Relaxed structures: SnGeO4

Biaxial strain was applied to SnGeO4 in the (001) plane. Positive strain is tensile. Indices refer to the conventional cell of the ordered crystal (P21/c). On the tetragonal axes of the simpler crystal in which Ge and Sn aren't told apart, (001) is of the type {101}. The atoms and the rest of the lattice relaxed, so that the only stress is the imposed one.

SnGeO4 (P21/c), +2% biaxial strain in the (001) plane, relaxed in PBE (VASP):
{"group": "P2_1/c", "cell": {"a": 5.652, "b": 4.787, "c": 5.522, "beta": 113.44}, "sites": [["Ge", "2d", 0.5, 0, 0.5], ["O", "4e", 0.1681, 0.6709, 0.871], ["O", "4e", 0.3605, 0.2018, 0.1714], ["Sn", "2a", 0, 0, 0]]}

SnGeO4 (P21/c), +3% biaxial strain in the (001) plane, relaxed in PBE (VASP):
{"group": "P2_1/c", "cell": {"a": 5.707, "b": 4.834, "c": 5.51, "beta": 113.95}, "sites": [["Ge", "2d", 0.5, 0, 0.5], ["O", "4e", 0.1689, 0.6708, 0.8721], ["O", "4e", 0.3599, 0.1993, 0.1716], ["Sn", "2a", 0, 0, 0]]}

SnGeO4 (P21/c), +3% biaxial strain in the (001) plane, other dimensions held, relaxed in PBE (VASP):
{"group": "P2_1/c", "cell": {"a": 5.707, "b": 4.834, "c": 5.581, "beta": 113.07}, "sites": [["Ge", "2d", 0.5, 0, 0.5], ["O", "4e", 0.1686, 0.6712, 0.8694], ["O", "4e", 0.3596, 0.2007, 0.1728], ["Sn", "2a", 0, 0, 0]]}
